Relaxed structures: Ta2Nb2C3

In Ta2Nb2C3, a fraction x of the Nb atoms was replaced by Mo. Every composition used one cell of 14 atoms with 4 of these sites, and the atoms and the lattice relaxed.

Ta2Nb2C3 (Cm), relaxed in PBEsol:
{"group": "Cm", "cell": {"a": 5.387, "b": 3.11, "c": 10.327, "beta": 100.02}, "sites": [["C", "2a", 0.0032, 0.5, 0.5094], ["C", "2a", 0.084, 0, 0.2524], ["C", "2a", 0.4959, 0.5, 0.988], ["Nb", "2a", 0.2092, 0, 0.6275], ["Nb", "2a", 0.2946, 0.5, 0.3834], ["Ta", "2a", 0.1246, 0.5, 0.874], ["Ta", "2a", 0.3733, 0, 0.1204]]}

Ta2Mo2C3 (Cm), relaxed in PBEsol:
{"group": "Cm", "cell": {"a": 5.332, "b": 3.084, "c": 10.026, "beta": 100.18}, "sites": [["C", "2a", 0.0056, 0.5, 0.5171], ["C", "2a", 0.0864, 0, 0.2593], ["C", "2a", 0.4951, 0.5, 0.9849], ["Mo", "2a", 0.2067, 0, 0.6211], ["Mo", "2a", 0.2957, 0.5, 0.3867], ["Ta", "2a", 0.1221, 0.5, 0.8657], ["Ta", "2a", 0.3734, 0, 0.1201]]}
